Relaxed structures: Nb4S3Se5

In Nb4S3Se5, one Se atom in 15 (site 5 of 5) was replaced by Cl, As or Br. All runs used one cell of 36 atoms, in which the atoms and the lattice relaxed.

Cl substituting for Se (site 5 of 5) in Nb4S3Se5 (P3m1), 1 in 15, relaxed in PBE+D3(BJ) (GPAW):
{"group": "P31m", "cell": {"a": 5.839, "c": 23.958}, "sites": [["Cl", "1a", 0, 0, 0.068], ["Nb", "3c", 0, 0.6646, 0.1352], ["Nb", "3c", 0, 0.6663, 0.8745], ["Nb", "3c", 0, 0.6666, 0.6168], ["Nb", "3c", 0, 0.6671, 0.3699], ["S", "1a", 0, 0, 0.1974], ["S", "1a", 0, 0, 0.554], ["S", "2b", "1/3", "2/3", 0.1979], ["S", "2b", "1/3", "2/3", 0.554], ["S", "3c", 0, 0.3336, 0.3071], ["Se", "1a", 0, 0, 0.6885], ["Se", "2b", "1/3", "2/3", 0.0634], ["Se", "2b", "1/3", "2/3", 0.6885], ["Se", "3c", 0, 0.3331, 0.9456], ["Se", "3c", 0, 0.3334, 0.804], ["Se", "3c", 0, 0.3334, 0.4417]]}

As substituting for Se (site 5 of 5) in Nb4S3Se5 (P3m1), 1 in 15, relaxed in PBE+D3(BJ) (GPAW):
{"group": "P31m", "cell": {"a": 5.856, "c": 23.543}, "sites": [["As", "1a", 0, 0, 0.0593], ["Nb", "3c", 0, 0.6615, 0.1314], ["Nb", "3c", 0, 0.6642, 0.879], ["Nb", "3c", 0, 0.6655, 0.3681], ["Nb", "3c", 0, 0.6666, 0.6184], ["S", "1a", 0, 0, 0.1932], ["S", "1a", 0, 0, 0.5546], ["S", "2b", "1/3", "2/3", 0.1961], ["S", "2b", "1/3", "2/3", 0.5545], ["S", "3c", 0, 0.3319, 0.3044], ["Se", "1a", 0, 0, 0.6911], ["Se", "2b", "1/3", "2/3", 0.0589], ["Se", "2b", "1/3", "2/3", 0.6911], ["Se", "3c", 0, 0.3276, 0.9507], ["Se", "3c", 0, 0.332, 0.8073], ["Se", "3c", 0, 0.333, 0.441]]}

Br substituting for Se (site 5 of 5) in Nb4S3Se5 (P3m1), 1 in 15, relaxed in PBE+D3(BJ) (GPAW):
{"group": "P31m", "cell": {"a": 5.851, "c": 24.035}, "sites": [["Br", "1a", 0, 0, 0.0633], ["Nb", "3c", 0, 0.6619, 0.1371], ["Nb", "3c", 0, 0.6666, 0.6165], ["Nb", "3c", 0, 0.6668, 0.8732], ["Nb", "3c", 0, 0.6669, 0.3705], ["S", "1a", 0, 0, 0.1978], ["S", "1a", 0, 0, 0.554], ["S", "2b", "1/3", "2/3", 0.1997], ["S", "2b", "1/3", "2/3", 0.5539], ["S", "3c", 0, 0.3334, 0.308], ["Se", "1a", 0, 0, 0.6879], ["Se", "2b", "1/3", "2/3", 0.0654], ["Se", "2b", "1/3", "2/3", 0.6879], ["Se", "3c", 0, 0.3334, 0.442], ["Se", "3c", 0, 0.3335, 0.8031], ["Se", "3c", 0, 0.334, 0.944]]}
